Relaxed structures: VSn2PtS8

Sheets with different numbers of (100) layers were taken from layered VSn2PtS8, stacked as in the bulk. Indices refer to the conventional cell of the ordered crystal (P2). Each sheet stands free in vacuum, and its atoms and in-plane lattice relaxed.

A sheet of VSn2PtS8 (P2), 1 layer, spin-polarized, relaxed in PBE+D3(BJ) (VASP) (doubtful: the cell's symmetry or starting geometry may have kept it from a lower structure):
12
Lattice="7.1235 0 0 0 6.1806 0 0 0 15.9068" pbc="T T F"
S 5.477 0.896 6.464
S 1.66 1.107 6.618
S 3.453 4.039 6.554
S 0.134 4.194 6.613
Sn 3.531 0 7.953
V 7.031 0 7.953
Pt 1.781 3.09 7.953
Sn 5.388 3.09 7.953
S 0.134 1.987 9.294
S 1.66 5.073 9.289
S 3.453 2.142 9.353
S 5.477 5.285 9.443

A sheet of VSn2PtS8 (P2), 2 layers, spin-polarized, relaxed in PBE+D3(BJ) (VASP) (doubtful: the cells may differ in a second way, such as a distortion that only some of them made, so their differences needn't come from the stated change):
24
Lattice="7.148 0 0 0 6.1824 0 0 0 21.2929" pbc="T T F"
S 5.544 0.864 6.425
S 3.436 4.043 6.483
S 1.599 1.133 6.57
S 0.145 4.253 6.579
Sn 3.546 0.071 7.762
Sn 5.409 3.043 7.776
Pt 1.779 3.11 7.914
V 7.084 6.12 8.133
S 0.106 2.042 9.236
S 1.734 5.113 9.236
S 3.483 2.147 9.263
S 5.45 5.278 9.385
S 5.45 1.081 11.908
S 3.483 4.212 12.03
S 1.734 1.246 12.057
S 0.106 4.317 12.057
V 7.084 0.239 13.16
Pt 1.779 3.249 13.379
Sn 3.546 0.105 13.531
Sn 5.409 3.316 13.517
S 0.145 2.106 14.714
S 1.599 5.226 14.723
S 3.436 2.316 14.81
S 5.544 5.494 14.868
